Relaxed structures: VMo4Sn

Hydrostatic pressure was applied to VMo4Sn. The atoms and the lattice relaxed at each pressure.

VMo4Sn (Cmmm), at 1.5 GPa, relaxed in r2SCAN (VASP):
{"group": "Cmmm", "cell": {"a": 4.419, "b": 13.197, "c": 3.27}, "sites": [["Mo", "4i", 0, 0.3273, 0], ["Mo", "4j", 0, 0.1622, 0.5], ["Sn", "2c", 0, 0.5, 0.5], ["V", "2a", 0, 0, 0]]}

VMo4Sn (Cmmm), at 1.5 GPa, relaxed in PBEsol (GPAW):
{"group": "Cmmm", "cell": {"a": 4.385, "b": 13.13, "c": 3.235}, "sites": [["Mo", "4i", 0, 0.327, 0], ["Mo", "4j", 0, 0.1625, 0.5], ["Sn", "2c", 0, 0.5, 0.5], ["V", "2a", 0, 0, 0]]}

VMo4Sn (Cmmm), at 3 GPa, relaxed in r2SCAN (VASP):
{"group": "Cmmm", "cell": {"a": 4.409, "b": 13.17, "c": 3.263}, "sites": [["Mo", "4i", 0, 0.3274, 0], ["Mo", "4j", 0, 0.1621, 0.5], ["Sn", "2c", 0, 0.5, 0.5], ["V", "2a", 0, 0, 0]]}

VMo4Sn (Cmmm), at 3 GPa, relaxed in PBEsol (GPAW):
{"group": "Cmmm", "cell": {"a": 4.375, "b": 13.103, "c": 3.229}, "sites": [["Mo", "4i", 0, 0.327, 0], ["Mo", "4j", 0, 0.1624, 0.5], ["Sn", "2c", 0, 0.5, 0.5], ["V", "2a", 0, 0, 0]]}

VMo4Sn (Cmmm), at 6 GPa, relaxed in r2SCAN (VASP):
{"group": "Cmmm", "cell": {"a": 4.39, "b": 13.118, "c": 3.25}, "sites": [["Mo", "4i", 0, 0.3275, 0], ["Mo", "4j", 0, 0.1619, 0.5], ["Sn", "2c", 0, 0.5, 0.5], ["V", "2a", 0, 0, 0]]}

VMo4Sn (Cmmm), at 6 GPa, relaxed in PBEsol (GPAW):
{"group": "Cmmm", "cell": {"a": 4.357, "b": 13.051, "c": 3.216}, "sites": [["Mo", "4i", 0, 0.3271, 0], ["Mo", "4j", 0, 0.1622, 0.5], ["Sn", "2c", 0, 0.5, 0.5], ["V", "2a", 0, 0, 0]]}
